Relaxed structures: InAlN2

In InAlN2, every In atom was replaced by Sc, Ga or Y. Each began in the structure of InAlN2, and the atoms and the lattice relaxed within its symmetry.

InAlN2 (P-6m2), unstable to distortion according to a learned potential, relaxed in PBEsol (VASP):
{"group": "P-6m2", "cell": {"a": 3.555, "c": 4.599}, "sites": [["Al", "1b", 0, 0, 0.5], ["In", "1c", "1/3", "2/3", 0], ["N", "1a", 0, 0, 0], ["N", "1d", "1/3", "2/3", 0.5]]}

ScAlN2 (P-6m2), unstable to distortion according to a learned potential, relaxed in PBEsol (VASP):
{"group": "P-6m2", "cell": {"a": 3.52, "c": 4.337}, "sites": [["Al", "1b", 0, 0, 0.5], ["N", "1a", 0, 0, 0], ["N", "1d", "1/3", "2/3", 0.5], ["Sc", "1c", "1/3", "2/3", 0]]}

GaAlN2 (P-6m2), unstable to distortion according to a learned potential, relaxed in PBEsol (VASP):
{"group": "P-6m2", "cell": {"a": 3.306, "c": 4.428}, "sites": [["Al", "1b", 0, 0, 0.5], ["Ga", "1c", "1/3", "2/3", 0], ["N", "1a", 0, 0, 0], ["N", "1d", "1/3", "2/3", 0.5]]}

GaAlN2 (P-6m2), unstable to distortion according to a learned potential, relaxed in r2SCAN (our DFT code):
{"group": "P-6m2", "cell": {"a": 3.301, "c": 4.424}, "sites": [["Al", "1b", 0, 0, 0.5], ["Ga", "1c", "1/3", "2/3", 0], ["N", "1a", 0, 0, 0], ["N", "1d", "1/3", "2/3", 0.5]]}

YAlN2 (P-6m2), unstable to distortion according to a learned potential, relaxed in PBEsol (VASP):
{"group": "P-6m2", "cell": {"a": 3.725, "c": 4.594}, "sites": [["Al", "1b", 0, 0, 0.5], ["N", "1a", 0, 0, 0], ["N", "1d", "1/3", "2/3", 0.5], ["Y", "1c", "1/3", "2/3", 0]]}

ScAlN2 (P-6m2), held on the lattice of InAlN2, relaxed in PBEsol (VASP):
{"group": "P-6m2", "cell": {"a": 3.555, "c": 4.599}, "sites": [["Al", "1b", 0, 0, 0.5], ["N", "1a", 0, 0, 0], ["N", "1d", "1/3", "2/3", 0.5], ["Sc", "1c", "1/3", "2/3", 0]]}

ScAlN2 (P-6m2), held on the lattice of InAlN2, relaxed in r2SCAN (our DFT code):
{"group": "P-6m2", "cell": {"a": 3.557, "c": 4.596}, "sites": [["Al", "1b", 0, 0, 0.5], ["N", "1a", 0, 0, 0], ["N", "1d", "1/3", "2/3", 0.5], ["Sc", "1c", "1/3", "2/3", 0]]}
